Relaxed structures: InSe

In a sheet of InSe, every Se atom was replaced by S or Te. Each began in the structure of InSe, and the atoms and the in-plane lattice relaxed within its symmetry.

A sheet of InSe, relaxed in PBEsol (VASP):
4
Lattice="4.0178 0 0 -2.0089 5.5401 0 0 0 16.0866" pbc="T T F"
Se 2.009 2.398 6.357
In 0 1.346 7.727
In 2.009 4.194 8.359
Se 0 3.142 9.73

A sheet of InTe, relaxed in PBEsol (VASP):
4
Lattice="4.2897 0 0 -2.1449 5.6506 0 0 0 16.5612" pbc="T T F"
Te 2.145 2.419 6.418
In 0 1.348 7.959
In 2.145 4.303 8.602
Te 0 3.231 10.144

A sheet of InTe, held on the lattice of InSe, relaxed in PBEsol (VASP):
4
Lattice="4.0179 0 0 -2.0089 5.5404 0 0 0 16.0866" pbc="T T F"
Te 2.009 2.453 6.093
In 0 1.327 7.708
In 2.009 4.213 8.378
Te 0 3.087 9.993
